Relaxed structures: Mg3ZnO4

In Mg3ZnO4, every Zn atom was replaced by Ca or Cd. Each began in the structure of Mg3ZnO4, and the atoms and the lattice relaxed within its symmetry.

Mg3ZnO4 (Pmmm), relaxed in LDA (Quantum ESPRESSO):
{"group": "Pmmm", "cell": {"a": 2.956, "b": 4.174, "c": 5.9}, "sites": [["Mg", "1a", 0, 0, 0], ["Mg", "2t", 0.5, 0.5, 0.2503], ["O", "1e", 0, 0.5, 0], ["O", "1g", 0, 0.5, 0.5], ["O", "2s", 0.5, 0, 0.2448], ["Zn", "1c", 0, 0, 0.5]]}

Mg3CaO4 (Pmmm), relaxed in r2SCAN (VASP):
{"group": "Pmmm", "cell": {"a": 3.064, "b": 4.428, "c": 6.197}, "sites": [["Ca", "1c", 0, 0, 0.5], ["Mg", "1a", 0, 0, 0], ["Mg", "2t", 0.5, 0.5, 0.2377], ["O", "1e", 0, 0.5, 0], ["O", "1g", 0, 0.5, 0.5], ["O", "2s", 0.5, 0, 0.2255]]}

Mg3CaO4 (Pmmm), relaxed in PBEsol (VASP):
{"group": "Pmmm", "cell": {"a": 3.068, "b": 4.424, "c": 6.192}, "sites": [["Ca", "1c", 0, 0, 0.5], ["Mg", "1a", 0, 0, 0], ["Mg", "2t", 0.5, 0.5, 0.2387], ["O", "1e", 0, 0.5, 0], ["O", "1g", 0, 0.5, 0.5], ["O", "2s", 0.5, 0, 0.2272]]}

Mg3CdO4 (Pmmm), relaxed in LDA (Quantum ESPRESSO):
{"group": "Pmmm", "cell": {"a": 3.028, "b": 4.331, "c": 6.14}, "sites": [["Cd", "1c", 0, 0, 0.5], ["Mg", "1a", 0, 0, 0], ["Mg", "2t", 0.5, 0.5, 0.24], ["O", "1e", 0, 0.5, 0], ["O", "1g", 0, 0.5, 0.5], ["O", "2s", 0.5, 0, 0.2228]]}

Mg3CdO4 (Pmmm), held on the lattice of Mg3ZnO4, relaxed in r2SCAN (VASP):
{"group": "Pmmm", "cell": {"a": 2.985, "b": 4.214, "c": 5.963}, "sites": [["Cd", "1c", 0, 0, 0.5], ["Mg", "1a", 0, 0, 0], ["Mg", "2t", 0.5, 0.5, 0.2399], ["O", "1e", 0, 0.5, 0], ["O", "1g", 0, 0.5, 0.5], ["O", "2s", 0.5, 0, 0.221]]}

Mg3CdO4 (Pmmm), held on the lattice of Mg3ZnO4, relaxed in PBEsol (VASP):
{"group": "Pmmm", "cell": {"a": 2.993, "b": 4.224, "c": 5.973}, "sites": [["Cd", "1c", 0, 0, 0.5], ["Mg", "1a", 0, 0, 0], ["Mg", "2t", 0.5, 0.5, 0.2407], ["O", "1e", 0, 0.5, 0], ["O", "1g", 0, 0.5, 0.5], ["O", "2s", 0.5, 0, 0.2216]]}
